Relaxed structures: KH2N

Films of KH2N with (100) faces were cut to different thicknesses. Each has the bulk's composition, and bare surfaces. The in-plane lattice was held at the bulk's, and all atoms relaxed.

KH2N (P42/ncm), relaxed in r2SCAN (VASP):
{"group": "P4_2/ncm", "origin": 2, "cell": {"a": 4.984, "c": 8.11}, "sites": [["H", "8i", 0.1364, 0.1364, 0.754], ["K", "4a", 0.25, 0.75, 0], ["N", "4e", 0.25, 0.25, 0.3331]]}

KH2N (P42/ncm), relaxed in PBEsol (Quantum ESPRESSO):
{"group": "P4_2/ncm", "origin": 2, "cell": {"a": 4.91, "c": 8.219}, "sites": [["H", "8i", 0.1327, 0.1327, 0.7561], ["K", "4a", 0.25, 0.75, 0], ["N", "4e", 0.25, 0.25, 0.3351]]}

The (100) surface of KH2N (P42/ncm), 5.0 Å film, relaxed in r2SCAN (VASP):
16
Lattice="4.9844 0 0 0 8.112 0 0 0 16.619" pbc="T T F"
H 2.49 2.926 5.852
H 2.494 6.982 5.852
N 2.49 3.026 6.873
N 2.495 7.082 6.873
H 2.493 4.047 6.979
H 2.492 8.103 6.979
K 4.984 1.404 7.087
K 0.001 5.46 7.087
K 2.493 2.652 9.532
K 2.491 6.708 9.532
H 0 0.009 9.64
H 0 4.065 9.64
N 0.003 1.031 9.746
N 4.982 5.087 9.746
H 0.002 1.13 10.767
H 4.983 5.186 10.767

The (100) surface of KH2N (P42/ncm), 5.0 Å film, relaxed in PBEsol (Quantum ESPRESSO):
16
Lattice="4.9094 0 0 0 8.2172 0 0 0 16.619" pbc="T T F"
H 2.456 2.947 5.851
H 2.453 7.056 5.851
N 2.456 3.015 6.887
N 2.453 7.124 6.887
H 2.455 4.047 7.024
H 2.455 8.156 7.024
K 0.001 1.486 7.1
K 4.909 5.594 7.1
K 2.454 2.623 9.518
K 2.456 6.731 9.518
H 0 0.061 9.595
H 0 4.17 9.595
N 4.908 1.093 9.732
N 0.001 5.202 9.732
H 4.908 1.162 10.768
H 0.001 5.27 10.768

The (100) surface of KH2N (P42/ncm), 7.4 Å film, relaxed in r2SCAN (VASP):
24
Lattice="4.9844 0 0 0 8.112 0 0 0 19.0971" pbc="T T F"
H 2.178 3.403 5.869
H 2.806 7.459 5.869
N 2.107 3.405 6.894
N 2.877 7.462 6.894
K 4.749 1.906 7.018
K 0.235 5.962 7.018
H 2.406 0.232 7.132
H 2.578 4.288 7.132
H 4.62 0.155 8.846
H 0.364 4.211 8.846
N 0 0.807 9.549
K 2.492 2.585 9.549
N 0 4.863 9.549
K 2.492 6.641 9.549
H 0.364 0.155 10.251
H 4.62 4.211 10.251
H 2.578 0.232 11.966
H 2.406 4.288 11.966
K 0.235 1.906 12.08
K 4.749 5.962 12.08
N 2.877 3.405 12.203
N 2.107 7.462 12.203
H 2.806 3.403 13.228
H 2.178 7.459 13.228

The (100) surface of KH2N (P42/ncm), 7.4 Å film, relaxed in PBEsol (Quantum ESPRESSO):
24
Lattice="4.9094 0 0 0 8.2172 0 0 0 19.0971" pbc="T T F"
H 2.139 3.496 5.924
H 2.77 7.604 5.924
K 4.691 1.939 7.046
N 2.082 3.432 6.96
K 0.218 6.047 7.046
N 2.827 7.541 6.96
H 2.335 0.194 7.252
H 2.574 4.303 7.252
H 4.499 0.183 8.855
H 0.41 4.291 8.855
N 0 0.844 9.549
K 2.455 2.544 9.549
N 0 4.952 9.549
K 2.455 6.652 9.549
H 0.41 0.183 10.242
H 4.499 4.291 10.242
H 2.574 0.194 11.845
H 2.335 4.303 11.845
K 0.218 1.939 12.051
N 2.827 3.432 12.137
K 4.691 6.047 12.051
N 2.082 7.541 12.137
H 2.77 3.496 13.174
H 2.139 7.604 13.174

The (100) surface of KH2N (P42/ncm), 9.9 Å film, relaxed in r2SCAN (VASP):
32
Lattice="4.9844 0 0 0 8.112 0 0 0 21.5752" pbc="T T F"
H 3.17 2.027 5.483
H 1.814 6.083 5.483
H 2.493 3.174 6.338
H 2.492 7.23 6.338
N 3.133 2.375 6.449
N 1.852 6.431 6.449
K 0.533 0.949 6.766
K 4.451 5.005 6.766
K 2.965 2.259 9.204
K 2.02 6.315 9.204
N 0.488 0.841 9.53
H 0.091 4.048 9.485
N 4.497 4.897 9.53
H 4.894 8.104 9.485
H 1.044 0.657 10.373
H 3.941 4.713 10.373
H 1.449 3.399 11.203
H 3.536 7.455 11.203
N 2.005 3.215 12.045
N 2.98 7.271 12.045
H 2.402 0.008 12.09
H 2.583 4.064 12.09
K 4.512 1.797 12.371
K 0.473 5.853 12.371
K 1.959 3.107 14.81
K 3.025 7.163 14.81
N 4.344 1.681 15.126
N 0.64 5.737 15.126
H 0 0.882 15.237
H 0 4.939 15.237
H 4.306 2.029 16.092
H 0.678 6.085 16.092

The (100) surface of KH2N (P42/ncm), 9.9 Å film, relaxed in PBEsol (Quantum ESPRESSO):
32
Lattice="4.9094 0 0 0 8.2172 0 0 0 21.5752" pbc="T T F"
H 3.165 2.096 5.498
H 1.744 6.204 5.498
H 2.444 3.204 6.397
H 2.465 7.313 6.397
N 3.101 2.401 6.49
N 1.809 6.509 6.49
K 0.543 0.958 6.811
K 4.366 5.066 6.811
K 2.941 2.284 9.207
K 1.968 6.393 9.207
H 0.103 4.102 9.531
H 4.807 8.21 9.531
N 0.487 0.852 9.552
N 4.422 4.961 9.552
H 1.073 0.669 10.392
H 3.836 4.778 10.392
H 1.382 3.439 11.183
H 3.528 7.548 11.183
H 2.352 0.007 12.044
N 1.967 3.256 12.023
H 2.558 4.116 12.044
N 2.942 7.365 12.023
K 4.423 1.825 12.368
K 0.487 5.933 12.368
K 1.912 3.151 14.764
K 2.998 7.259 14.764
N 4.263 1.708 15.085
N 0.646 5.817 15.085
H 0.011 0.904 15.178
H 4.899 5.013 15.178
H 4.199 2.013 16.077
H 0.71 6.121 16.077

The (100) surface of KH2N (P42/ncm), 12.4 Å film, relaxed in r2SCAN (VASP):
40
Lattice="4.9844 0 0 0 8.112 0 0 0 24.0533" pbc="T T F"
H 3.013 2.567 5.621
H 1.971 6.623 5.621
N 3.034 2.851 6.608
H 2.464 3.708 6.576
N 1.951 6.907 6.608
H 2.52 7.764 6.576
K 0.445 1.392 6.853
K 4.54 5.448 6.853
H 4.787 0.248 9.301
H 0.198 4.304 9.301
K 2.815 2.589 9.374
K 2.17 6.645 9.374
N 0.272 1.105 9.622
N 4.712 5.161 9.622
H 0.89 0.728 10.353
H 4.094 4.784 10.353
H 3.089 0.463 11.5
H 1.896 4.519 11.5
K 0 2.647 12.027
N 2.492 3.869 12.027
K 0 6.703 12.027
N 2.492 7.925 12.027
H 1.896 0.463 12.554
H 3.089 4.519 12.554
H 4.094 0.728 13.7
H 0.89 4.784 13.7
N 4.712 1.105 14.431
N 0.272 5.161 14.431
K 2.17 2.589 14.679
K 2.815 6.645 14.679
H 0.198 0.248 14.753
H 4.787 4.304 14.753
K 4.54 1.392 17.2
K 0.445 5.448 17.2
N 1.951 2.851 17.445
N 3.034 6.907 17.445
H 2.52 3.708 17.478
H 2.464 7.764 17.478
H 1.971 2.567 18.433
H 3.013 6.623 18.433

The (100) surface of KH2N (P42/ncm), 12.4 Å film, relaxed in PBEsol (Quantum ESPRESSO):
40
Lattice="4.9094 0 0 0 8.2172 0 0 0 24.0533" pbc="T T F"
H 3.056 2.577 5.644
H 1.854 6.686 5.644
N 3.033 2.849 6.648
H 2.427 3.695 6.603
N 1.876 6.957 6.648
H 2.482 7.804 6.603
K 0.484 1.395 6.914
K 4.426 5.504 6.914
H 4.702 0.305 9.371
K 2.814 2.628 9.382
H 0.208 4.413 9.371
K 2.096 6.737 9.382
N 0.314 1.155 9.668
N 4.595 5.264 9.668
H 0.941 0.757 10.406
H 3.969 4.865 10.406
H 3.066 0.479 11.498
H 1.844 4.587 11.498
K 0 2.7 12.027
N 2.455 3.929 12.027
K 0 6.808 12.027
N 2.455 8.038 12.027
H 1.844 0.479 12.555
H 3.066 4.587 12.555
H 3.969 0.757 13.648
H 0.941 4.865 13.648
N 4.595 1.155 14.385
N 0.314 5.264 14.385
H 0.208 0.305 14.683
K 2.096 2.628 14.671
H 4.702 4.413 14.683
K 2.814 6.737 14.671
K 4.426 1.395 17.139
K 0.484 5.504 17.139
N 1.876 2.849 17.405
N 3.033 6.957 17.405
H 2.482 3.695 17.451
H 2.427 7.804 17.451
H 1.854 2.577 18.409
H 3.056 6.686 18.409
